Computed properties of Sn2GeSi (P21/m)

The starting structure is that of Si (Fd-3m), with 1/2 of the Si replaced by Sn and 1/4 of the Si replaced by Ge in one ordered arrangement.

Structure relaxed by r2SCAN in our DFT code. Also run on that structure: the hybrid HSE06 (VASP). Relaxed separately: PBEsol (our DFT code) and the machine-learned potential MACE-MPA-0.

Computing times, on virtual CPUs of a shared Intel Xeon (Granite Rapids) server
Method | k-points | One run
r2SCAN (our DFT code) | 5×8×5 | 3.6 min on 2 CPUs
PBEsol (our DFT code) | 5×8×5 | 3.1 min on 1 CPU
r2SCAN+rVV10 (VASP) | 5×8×5 | not given
HSE06 (VASP) | 3×5×3 | not given
MACE-MPA-0 | n/a | under 1 s on 1 CPU
One run is the wall time to compute the 8-atom cell from scratch, at fixed geometry with those k-points, plus any analysis of its bands, orbitals and charges, which differs between methods.

The crystal is monoclinic (P21/m). Its primitive cell in extended XYZ format, in Å:
8
Lattice="7.4309 0 0.0012 0 4.2916 0 -2.4759 0 7.0054" pbc="T T T"
Si -0.618 1.073 5.798
Si 5.573 3.219 1.208
Ge 1.86 1.073 1.194
Ge 3.095 3.219 5.812
Sn 0.595 3.219 2.086
Sn 0.594 3.219 4.926
Sn 4.361 1.073 2.08
Sn 4.36 1.073 4.92

Property | r2SCAN | HSE06 | PBEsol | MACE-MPA-0
Band gap (eV) | 0.21 | 0.52 | 0.00 | n/a
Formation energy (eV/atom) | 0.074 | n/a | 0.070 | 0.087
Volume per atom (Å³) | 27.93 | n/a | 27.70 | 28.07
Bulk modulus (GPa) | n/a | n/a | n/a | 52
Highest TO phonon at Γ (cm⁻¹) | 371 | n/a | 365 | 315

The r2SCAN gap is so narrow that the bands may be crossed or inverted.

At 0 K, r2SCAN finds no imaginary vibration at the zone centre. In r2SCAN it is unstable against its elements.